Sc3SeO2 (Immm)

This crystal was built from Sc3SeS2 (Immm) by replacing S by O.

Structure relaxed by r2SCAN in a DFT program. Relaxed separately: the hybrid HSE06, PBEsol and the hybrid HISS+SOC.

Computing times, on virtual CPUs of a shared AMD EPYC server
Method | k-points | One run
r2SCAN | 10×10×10 | 46 s on 1 CPU
PBEsol | 10×10×10 | 30 s on 1 CPU
r2SCAN (second run) | 10×10×10 | 32 s on 1 CPU
HSE06 | 8×8×8 | 46 s on 4 CPUs
HISS+SOC | 8×8×8 | 92 s on 16 CPUs
One run is the wall time to compute the 6-atom cell from scratch, at fixed geometry with those k-points, plus any analysis of its bands, orbitals and charges, which differs between methods.

A machine-learned potential finds that this structure, once disturbed, distorts and gains at least 137 meV per atom. HSE06 tends to make a metal's bands too wide and its moments too large, so a GGA is often nearer to measurement. HISS+SOC tends to make a metal's bands too wide and its moments too large, so a GGA is often nearer to measurement. HISS is a doubly range-separated hybrid on PBE, with exact exchange only at middle range. The density of states is a broadened average over interpolated bands, and can be 20% or more from the value at the Fermi level itself.

The crystal is orthorhombic (Immm). Its primitive cell in fractional coordinates:
a, b, c = 3.326, 5.079, 5.906 Å; α, β, γ = 115.47°, 106.36°, 90°
O 0.3388 0.8388 0.6776
O 0.6612 0.1612 0.3224
Sc 0 0 0
Sc 0.7008 0.7008 0.4016
Sc 0.2992 0.2992 0.5984
Se 0 0.5 0

At 0 K, r2SCAN finds it unstable, with imaginary vibration at the zone centre (down to 130i cm⁻¹).

Property | r2SCAN | HSE06 | PBEsol | HISS+SOC
Formation energy (eV/atom) | −2.407 | −2.242 | −2.316 | n/a
Volume per atom (Å³) | 14.26 | 14.16 | 13.93 | 14.04
Density of states at E_F (states/eV per atom) | 0.58 | 0.48 | 0.58 | 0.46
Highest phonon at Γ (cm⁻¹) | 398 | 390 | 416 | n/a

It has no band gap in r2SCAN, and the states at the Fermi level are mainly Sc d. It has none in HSE06 or HISS+SOC either.